Relaxed structures: Y6GeP2Se3

One point defect at a time was put into Y6GeP2Se3: Se vacancy (site 1 of 2); P-on-Se antisite (site 2 of 2). The perfect cell has 36 atoms. Its lattice was held, and the atoms relaxed.

Y6GeP2Se3 (started in P-1), relaxed in r2SCAN+rVV10:
{"group": "C2/m", "cell": {"a": 17.752, "b": 4.05, "c": 8.156, "beta": 103.86}, "sites": [["Ge", "2a", 0, 0, 0], ["P", "4i", 0.1674, 0.5, 0.3349], ["Se", "2c", 0, 0, 0.5], ["Se", "4i", 0.1672, 0.5, 0.8324], ["Y", "4i", 0.0039, 0.5, 0.243], ["Y", "4i", 0.1636, 0, 0.0948], ["Y", "4i", 0.1713, 0, 0.5725]]}

A neutral Se vacancy (site 1 of 2) in Y6GeP2Se3 (P-1), 36-atom cell, relaxed in r2SCAN:
{"group": "P-1", "cell": {"a": 9.141, "b": 10.744, "c": 10.795, "alpha": 64.77, "beta": 85.81, "gamma": 65.18}, "sites": [["Ge", "1f", 0.5, 0, 0.5], ["Ge", "2i", 0.1651, 0.3344, 0.1654], ["P", "2i", 0.0564, 0.7791, 0.0556], ["P", "2i", 0.2779, 0.8863, 0.2768], ["P", "2i", 0.3896, 0.4458, 0.3885], ["Se", "2i", 0.054, 0.2782, 0.5566], ["Se", "2i", 0.1672, 0.833, 0.6672], ["Se", "2i", 0.2794, 0.3887, 0.7774], ["Se", "2i", 0.3881, 0.9435, 0.8901], ["Y", "2i", 0.0448, 0.0278, 0.8144], ["Y", "2i", 0.0677, 0.5279, 0.2981], ["Y", "2i", 0.1593, 0.5852, 0.9221], ["Y", "2i", 0.1752, 0.0808, 0.4102], ["Y", "2i", 0.2676, 0.138, 0.0345], ["Y", "2i", 0.2907, 0.637, 0.5205], ["Y", "2i", 0.3769, 0.6963, 0.1478], ["Y", "2i", 0.3992, 0.1957, 0.6319], ["Y", "2i", 0.4916, 0.2508, 0.2563]]}

A neutral Se vacancy (site 1 of 2) in Y6GeP2Se3 (P-1), 36-atom cell, relaxed in PBEsol (doubtful: it relaxed to a cell whose proportions differ from the given one's by over 8%):
{"group": "P-1", "cell": {"a": 9.02, "b": 10.611, "c": 10.653, "alpha": 64.76, "beta": 85.71, "gamma": 65.14}, "sites": [["Ge", "1f", 0.5, 0, 0.5], ["Ge", "2i", 0.1641, 0.3347, 0.1653], ["P", "2i", 0.0563, 0.7787, 0.0557], ["P", "2i", 0.2781, 0.8865, 0.2767], ["P", "2i", 0.3893, 0.4456, 0.3884], ["Se", "2i", 0.0545, 0.2777, 0.5562], ["Se", "2i", 0.1674, 0.8329, 0.6672], ["Se", "2i", 0.2791, 0.389, 0.7779], ["Se", "2i", 0.3886, 0.943, 0.8897], ["Y", "2i", 0.0459, 0.0276, 0.8138], ["Y", "2i", 0.0661, 0.5288, 0.2996], ["Y", "2i", 0.1614, 0.5857, 0.9216], ["Y", "2i", 0.1733, 0.0801, 0.4113], ["Y", "2i", 0.2691, 0.1372, 0.0333], ["Y", "2i", 0.2898, 0.6371, 0.5213], ["Y", "2i", 0.3774, 0.6965, 0.1475], ["Y", "2i", 0.3977, 0.1965, 0.6331], ["Y", "2i", 0.4927, 0.2515, 0.2554]]}

A neutral Se vacancy (site 1 of 2) in Y6GeP2Se3 (P-1), 36-atom cell, relaxed in r2SCAN+rVV10:
{"group": "P-1", "cell": {"a": 9.107, "b": 10.711, "c": 10.756, "alpha": 64.75, "beta": 85.74, "gamma": 65.16}, "sites": [["Ge", "1f", 0.5, 0, 0.5], ["Ge", "2i", 0.1648, 0.3345, 0.1653], ["P", "2i", 0.0564, 0.779, 0.0556], ["P", "2i", 0.278, 0.8863, 0.2767], ["P", "2i", 0.3896, 0.4458, 0.3885], ["Se", "2i", 0.0541, 0.2782, 0.5565], ["Se", "2i", 0.1672, 0.8331, 0.6671], ["Se", "2i", 0.2792, 0.3887, 0.7774], ["Se", "2i", 0.3882, 0.9436, 0.89], ["Y", "2i", 0.0452, 0.0278, 0.814], ["Y", "2i", 0.0672, 0.5279, 0.2984], ["Y", "2i", 0.1602, 0.5851, 0.922], ["Y", "2i", 0.1748, 0.0807, 0.4104], ["Y", "2i", 0.2681, 0.138, 0.0342], ["Y", "2i", 0.2902, 0.6372, 0.5207], ["Y", "2i", 0.3775, 0.696, 0.1472], ["Y", "2i", 0.3987, 0.1957, 0.6322], ["Y", "2i", 0.4919, 0.2511, 0.2558]]}

A neutral P-on-Se antisite (site 2 of 2) in Y6GeP2Se3 (P-1), 36-atom cell, relaxed in r2SCAN:
36
Lattice="-1.9735 -4.0632 7.9472 -6.9364 -2.0316 -7.9499 8.9099 -6.0948 0.0027" pbc="T T T"
Se -1.34 -6.111 -6.62
P -4.615 -4.066 -5.289
Y -1.898 -3.999 -4.616
Se 0.984 -8.123 -3.974
Se 0.995 -4.074 -3.965
Y 3.907 -8.134 -3.401
Y -5.008 -6.087 -3.403
P -2.322 -6.081 -2.681
P -2.325 -2.044 -2.646
Y 0.4 -10.155 -1.926
Y 0.4 -6.091 -1.924
Y 0.403 -2.038 -1.924
Se 3.319 -6.097 -1.331
Se -5.604 -4.051 -1.346
Y 6.205 -6.099 -0.758
Y -2.753 -8.057 -0.685
Y -2.754 -4.125 -0.687
Ge 0 -8.127 0.001
Ge -8.885 -6.095 0
Ge 0 -4.062 0.003
Y 2.716 -8.124 0.753
Y -6.09 -6.096 0.755
Y 2.716 -4.063 0.756
Se 5.595 -8.11 1.341
P -3.318 -6.095 1.333
Y -0.402 -10.161 1.924
Y -0.507 -6.094 1.923
Y -0.402 -2.028 1.926
P 2.322 -10.156 2.664
P 2.305 -6.095 2.661
Y -3.871 -4.135 3.33
Y 5.003 -6.09 3.413
Se -0.979 -4.056 3.985
Y 1.932 -8.128 4.547
P 4.614 -8.128 5.284
Se 1.334 -6.105 6.599

A neutral P-on-Se antisite (site 2 of 2) in Y6GeP2Se3 (P-1), 36-atom cell, relaxed in PBEsol (doubtful: it relaxed to a cell whose proportions differ from the given one's by over 8%):
36
Lattice="-1.9398 -4.0129 7.8413 -6.849 -2.0065 -7.8516 8.7889 -6.0194 0.0103" pbc="T T T"
Se -1.321 -6.032 -6.537
P -4.558 -4.015 -5.227
Y -1.872 -3.955 -4.559
Se 0.966 -8.023 -3.922
Se 0.976 -4.022 -3.914
Y -4.95 -6.011 -3.356
Y 3.844 -8.033 -3.346
P -2.29 -6.003 -2.646
P -2.295 -2.021 -2.609
Y 0.402 -10.029 -1.919
Y 0.401 -6.016 -1.918
Y 0.404 -2.013 -1.918
Se 3.267 -6.021 -1.31
Se -5.534 -4.003 -1.33
Y -2.73 -7.962 -0.684
Y 6.103 -6.024 -0.738
Y -2.733 -4.069 -0.681
Ge 0 -8.026 0.001
Ge -8.764 -6.02 -0.006
Ge 0.001 -4.012 0.003
Y 2.699 -8.026 0.742
Y -5.995 -6.021 0.736
Y 2.699 -4.011 0.744
Se 5.526 -8.013 1.329
P -3.266 -6.019 1.312
Y -0.403 -10.034 1.918
Y -0.499 -6.019 1.916
Y -0.403 -2.004 1.92
P 2.292 -10.032 2.629
P 2.271 -6.019 2.623
Y -3.812 -4.079 3.287
Y 4.942 -6.015 3.363
Se -0.964 -4.007 3.931
Y 1.902 -8.027 4.495
P 4.557 -8.026 5.222
Se 1.316 -6.027 6.516

A neutral P-on-Se antisite (site 2 of 2) in Y6GeP2Se3 (P-1), 36-atom cell, relaxed in r2SCAN+rVV10:
36
Lattice="-1.961 -4.0505 7.9172 -6.915 -2.0252 -7.9255 8.876 -6.0757 0.0083" pbc="T T T"
Se -1.338 -6.091 -6.598
P -4.601 -4.053 -5.273
Y -1.891 -3.989 -4.602
Se 0.977 -8.098 -3.959
Se 0.988 -4.061 -3.95
Y 3.885 -8.108 -3.383
Y -4.995 -6.068 -3.391
P -2.314 -6.061 -2.673
P -2.318 -2.038 -2.637
Y 0.401 -10.123 -1.922
Y 0.401 -6.072 -1.92
Y 0.404 -2.032 -1.921
Se 3.305 -6.078 -1.324
Se -5.584 -4.039 -1.344
Y -2.745 -8.034 -0.685
Y 6.177 -6.079 -0.747
Y -2.746 -4.11 -0.685
Ge 0 -8.102 0.001
Ge -8.851 -6.076 -0.005
Ge 0.001 -4.049 0.002
Y 2.71 -8.099 0.749
Y -6.066 -6.077 0.746
Y 2.71 -4.05 0.752
Se 5.575 -8.086 1.34
P -3.303 -6.076 1.326
Y -0.403 -10.129 1.921
Y -0.503 -6.075 1.92
Y -0.403 -2.022 1.922
P 2.314 -10.124 2.656
P 2.297 -6.075 2.652
Y -3.852 -4.12 3.316
Y 4.99 -6.072 3.399
Se -0.973 -4.043 3.97
Y 1.923 -8.103 4.535
P 4.6 -8.102 5.269
Se 1.332 -6.085 6.577
